Magnetic moments of NaMn3Ru4O12 (Im-3)

The starting structure is that of NaRu4Cu3O12 (Im-3), with Cu replaced by Mn.

Method
VASP relaxed the atoms and the lattice in PBE+U, with PBE PAW potentials (O, Na_pv, Mn_pv, Ru_pv), a 520 eV cutoff, Gaussian smearing of 0.05 eV, U = 3.9 eV on Mn d and 4×4×4 k-points along the computed cell's own vectors. r2SCAN was run once at that geometry, with no U, from the same starting spins. The spins are collinear and spin–orbit coupling is left out, so no moment has an orbital part. An atom's moment is the part within a sphere round it, so the atoms' moments needn't add up to the cell's. In a test, such moments on V to Ni lay typically 0.2 to 0.4 μB from measured ordered moments. In a test, a search of spin orders like the one below ended with antiparallel spins for three in four known antiferromagnets, and with parallel ones for seven in eight ferromagnets.

Computing times, on virtual CPUs of a shared server
Method | k-points | Work | Runs | Total CPU time
PBE+U (VASP) | 4×4×4 | 1 cell of 20 atoms, relaxed | 5 | 12 h
r2SCAN (VASP) | 4×4×4 | 1 cell of 20 atoms, fixed geometry | 1 | 24 min
A total includes any relaxation, mostly from another method's geometry, and further runs for band edges, spin states, other properties or references, whose cells and meshes can differ.

In a metal, r2SCAN tends to overstate moments. The PBE+U formation energy is against the pure elements, each relaxed by the same method but with no U on Mn. It includes the fitted corrections of Wang et al. (2021) that the Materials Project uses: −0.687 eV for each O and −1.668 eV for each Mn. In a test on known compounds, such values lay typically 0.05 eV per atom from measured enthalpies, and over 0.18 in one case of ten. It doesn't show whether the crystal is stable against other compounds.

Structure
The crystal is cubic (Im-3). Its 20-atom cell in JSON:
{"lattice_angstrom": [[-3.7791, 3.7791, 3.7791], [3.7791, -3.7791, 3.7791], [3.7791, 3.7791, -3.7791]], "species": ["O", "O", "O", "O", "O", "O", "O", "O", "O", "O", "O", "O", "Na", "Mn", "Mn", "Mn", "Ru", "Ru", "Ru", "Ru"], "fractional": [[0.1837, 0.6881, 0.8718], [0.8163, 0.3119, 0.1282], [0.8163, 0.6881, 0.5044], [0.1282, 0.8163, 0.3119], [0.6881, 0.8718, 0.1837], [0.3119, 0.4956, 0.1837], [0.4956, 0.1837, 0.3119], [0.3119, 0.1282, 0.8163], [0.1837, 0.3119, 0.4956], [0.8718, 0.1837, 0.6881], [0.6881, 0.5044, 0.8163], [0.5044, 0.8163, 0.6881], [0.0, 0.0, 0.0], [0.5, 0.5, 0.0], [0.5, 0.0, 0.5], [0.0, 0.5, 0.5], [0.0, 0.0, 0.5], [0.0, 0.5, 0.0], [0.5, 0.5, 0.5], [0.5, 0.0, 0.0]]}

Spin moments in μB, in the same order of atoms:
PBE+U: −0.15 −0.15 −0.15 −0.15 −0.15 −0.15 −0.15 −0.15 −0.15 −0.15 −0.15 −0.15 0.00 4.19 4.19 4.19 −1.22 −1.22 −1.22 −1.22
r2SCAN: 0.11 0.11 0.11 0.11 0.11 0.11 0.11 0.11 0.11 0.11 0.11 0.11 0.00 3.86 3.86 3.86 1.07 1.07 1.07 1.07

Results
Property | Method and value
Net spin moment of the 20-atom cell | PBE+U gives 6.01 μB, r2SCAN gives 18.00 μB
Formation energy | PBE+U gives −1.673 eV/atom
Volume | PBE+U gives 10.79 Å³ per atom

In PBE+U the state given has antiparallel spins that don't cancel, and no gap or one of under 0.1 eV. Its spins started with sizes of 5 μB on Mn and 2 μB on Ru. The crystal was first relaxed from a start with parallel spins, and two other patterns of signs were then tried at that geometry. The first state is the one given. The nearest other had antiparallel spins that don't cancel, with a net moment of 1.73 μB for this cell, and lay 34 meV per atom of Mn or Ru above it. An order that wasn't tried may lie lower. The relaxation kept the symmetry of the atoms and their starting spins. Any distortions of under 0.02 Å were then averaged out. r2SCAN reached another spin state than PBE+U did.